Orthorhombic YReOs2Si2 from first principles

This crystal was modelled from YReRu2Si2 (Cmmm; itself made from YRu3Si2 by substitution) by replacing Ru by Os.

Method
We optimised the atoms and lattice with plane-wave PBE in VASP, keeping the symmetry. For comparison we relaxed it with the machine-learned potential PET-OMat-S.

Computing times, on virtual CPUs of a shared server
Method | k-points | One run
PBE (VASP) | 8×8×10 | not given
SCAN (GPAW) | 8×8×10 | 6.3 min on 4 CPUs
PET-OMat-S | n/a | under 1 s on 1 CPU
One run is the wall time to compute the 6-atom cell from scratch, at fixed geometry with those k-points, plus any analysis of its bands, orbitals and charges, which differs between methods.

The density of states is a broadened average over interpolated bands, and can be 20% or more from the value at the Fermi level itself.

Structure
{"space_group": "Cmmm (No. 65)", "abc_angstrom": [5.584, 9.268, 3.838], "angles": [90, 90, 90], "sites": [["Si", "4i", 0, 0.3274, 0], ["Y", "2a", 0, 0, 0], ["Os", "4f", 0.25, 0.25, 0.5], ["Re", "2c", 0, 0.5, 0.5]]}

Properties
Property | Method and value
Formation energy (eV/atom) | PBE gives −0.383, PET-OMat-S gives −0.379
Volume per atom (Å³) | PBE gives 16.55, PET-OMat-S gives 16.55
Bulk modulus (GPa) | PET-OMat-S gives 214
Density of states at E_F (states/eV per atom) | PBE gives 0.72

It has no band gap in PBE, and the states at the Fermi level are mainly Os d and Re d.

Stability
At 0 K, PET-OMat-S finds it unstable, with imaginary vibration at the zone centre (down to 45i cm⁻¹).